Triclinic Ba4Si2Se3S5 from first principles

This crystal was modelled from Ba2SiSe4 (P21/m) by replacing 62.5% of the Se by S in an ordered pattern.

Method
Our DFT code relaxed the cell in r2SCAN, with our DFT code's soft PAW datasets, plane waves to 500 eV, Gaussian smearing of 0.02 eV. That geometry also served for the hybrid HSE06 (our DFT code).

Computing times, on virtual CPUs of a shared AMD EPYC server
Method | k-points | One run
r2SCAN (our DFT code) | 4×4×3 | 2.2 min on 1 CPU
r2SCAN+D3(BJ)-ATM (our DFT code) | 4×4×3 | 65 s on 1 CPU
TASK (VASP) | 4×4×3 | not given
HSE06 (our DFT code) | 2×2×2 | 66 s on 1 CPU
CAM-B3LYP+SOC (our DFT code) | 2×2×2 | 3.9 min on 4 CPUs
One run is the wall time to compute the 14-atom cell from scratch, at fixed geometry with those k-points, plus any analysis of its bands, orbitals and charges, which differs between methods.

The formation energy's elemental references include the S8 molecule.

Structure
The crystal is triclinic, P1 (No. 1), with a = 6.674 Å, b = 6.985 Å, c = 9.082 Å, α = 90.0°, β = 70.8°, γ = 89.6°. Its sites are Si (0.204, 0.750, 0.216), (0.799, 0.255, 0.783); S (0.416, 0.746, 0.346), (0.588, 0.256, 0.652), (0.350, 0.749, 0.968), (0.650, 0.252, 0.031), (0.001, 0.496, 0.724); Se (0.986, 0.494, 0.281), (0.017, 0.995, 0.717), (0.985, 0.007, 0.282); Ba (0.794, 0.746, 0.036), (0.208, 0.250, 0.959), (0.689, 0.746, 0.588), (0.314, 0.256, 0.416).

Stability
At 0 K, r2SCAN finds no imaginary vibration at the zone centre. Its r2SCAN energy of mixing from Ba2SiSe4 and Ba2SiS4 in the P21/m structure is +18 meV/atom.

Properties
Band gap (eV): r2SCAN gives 3.04, HSE06 gives 3.53
Formation energy (eV/atom): r2SCAN gives −1.824
Volume per atom (Å³): r2SCAN gives 28.56

In r2SCAN the gap is nearly direct; the valence edge is mainly Se p. CAM-B3LYP typically makes a semiconductor's gap 2.5 eV too wide. The hybrid CAM-B3LYP+SOC in our DFT code disagrees on the band gap, giving 6.32 eV.